Relaxed structures: InGaSb2

In InGaSb2, a fraction x of the Sb atoms was replaced by P. Every composition used one cell of 12 atoms with 6 of these sites, and the atoms and the lattice relaxed.

InGaSbP (Cm), relaxed in PBEsol (VASP):
{"group": "Cm", "cell": {"a": 7.297, "b": 12.64, "c": 6.944, "beta": 90.01}, "sites": [["Ga", "2a", 0.4697, 0.5, 0.514], ["Ga", "4b", 0.0094, 0.3463, 0.4791], ["In", "2a", 0.1454, 0.5, 0.9771], ["In", "4b", 0.1832, 0.1795, 0.0153], ["P", "2a", 0.1555, 0.5, 0.6067], ["P", "4b", 0.0077, 0.3383, 0.1373], ["Sb", "2a", 0.4953, 0.5, 0.1357], ["Sb", "4b", 0.1667, 0.1698, 0.6116]]}
